Relaxed structures: ZrTiMo4N6

Biaxial strain was applied to ZrTiMo4N6 in the (0001) plane. Positive strain is tensile. The atoms and the rest of the lattice relaxed, so that the only stress is the imposed one.

ZrTiMo4N6 (P-3m1), +0.75% biaxial strain in the (0001) plane, relaxed in PBEsol (VASP):
{"group": "P-3m1", "cell": {"a": 2.885, "c": 16.942}, "sites": [["Mo", "2c", 0, 0, 0.1728], ["Mo", "2c", 0, 0, 0.3382], ["N", "2d", "1/3", "2/3", 0.2563], ["N", "2d", "1/3", "2/3", 0.5784], ["N", "2d", "1/3", "2/3", 0.9074], ["Ti", "1b", 0, 0, 0.5], ["Zr", "1a", 0, 0, 0]]}

ZrTiMo4N6 (P-3m1), +1.5% biaxial strain in the (0001) plane, relaxed in PBEsol (VASP):
{"group": "P-3m1", "cell": {"a": 2.907, "c": 16.874}, "sites": [["Mo", "2c", 0, 0, 0.1728], ["Mo", "2c", 0, 0, 0.3381], ["N", "2d", "1/3", "2/3", 0.2563], ["N", "2d", "1/3", "2/3", 0.5783], ["N", "2d", "1/3", "2/3", 0.9075], ["Ti", "1b", 0, 0, 0.5], ["Zr", "1a", 0, 0, 0]]}

ZrTiMo4N6 (P-3m1), +2.25% biaxial strain in the (0001) plane, relaxed in PBEsol (VASP):
{"group": "P-3m1", "cell": {"a": 2.928, "c": 16.805}, "sites": [["Mo", "2c", 0, 0, 0.1729], ["Mo", "2c", 0, 0, 0.3381], ["N", "2d", "1/3", "2/3", 0.2563], ["N", "2d", "1/3", "2/3", 0.5783], ["N", "2d", "1/3", "2/3", 0.9076], ["Ti", "1b", 0, 0, 0.5], ["Zr", "1a", 0, 0, 0]]}

ZrTiMo4N6 (P-3m1), +2.25% biaxial strain in the (0001) plane, other dimensions held, relaxed in PBEsol (VASP):
{"group": "P-3m1", "cell": {"a": 2.928, "c": 17.008}, "sites": [["Mo", "2c", 0, 0, 0.1729], ["Mo", "2c", 0, 0, 0.338], ["N", "2d", "1/3", "2/3", 0.2563], ["N", "2d", "1/3", "2/3", 0.5785], ["N", "2d", "1/3", "2/3", 0.9073], ["Ti", "1b", 0, 0, 0.5], ["Zr", "1a", 0, 0, 0]]}
